Trigonal B8N4AsP3 from first principles

B8N4AsP3 was built from B2NP (R3m; itself made from BP by substitution) by replacing 25% of the P by As in an ordered pattern.

PBEsol: plane-wave DFT (VASP), gave the structure
SevenNet-0: machine-learned potential, relaxed for itself

Computing times, on virtual CPUs of a shared server
Method | k-points | One run
PBEsol (VASP) | 8×8×8 | 3.2 min on 2 CPUs
SevenNet-0 | n/a | 1.1 s on 1 CPU
One run is the wall time to compute the 16-atom cell from scratch, at fixed geometry with those k-points, plus any analysis of its bands, orbitals and charges, which differs between methods.

The formation energy's elemental references include orthorhombic P.

Formation energy (eV/atom): PBEsol gives −0.242, SevenNet-0 gives −0.249
Volume per atom (Å³): PBEsol gives 8.94, SevenNet-0 gives 8.90
Bulk modulus (GPa): SevenNet-0 gives 252

It has no band gap in PBEsol. The tight-binding model GFN1-xTB disagrees on the band gap, giving 0.89 eV.

At 0 K, SevenNet-0 finds no imaginary vibration at the zone centre. Its PBEsol energy of mixing from B2NP and B2NAs in the R3m structure is +6 meV/atom.

The crystal is trigonal (R3m). Its primitive cell in POSCAR format:
B8N4AsP3
1.0
-5.8376 0 0
2.9188 5.0555 0
0 -3.3703 -4.8484
B N As P
8 4 1 3
Direct
0.0119 0.0216 0.0312
0.0141 0.5282 0.0423
0.5096 0.0216 0.0312
0.5096 0.5192 0.0312
0.9895 0.4789 0.4567
0.9895 0.9672 0.4567
0.4871 0.4742 0.4613
0.4778 0.9672 0.4567
0.8787 0.2575 0.1338
0.8787 0.7551 0.1338
0.3779 0.2558 0.1338
0.3764 0.7551 0.1338
0.8769 0.2539 0.6308
0.875 0.7486 0.6223
0.3736 0.2473 0.6223
0.3736 0.7486 0.6223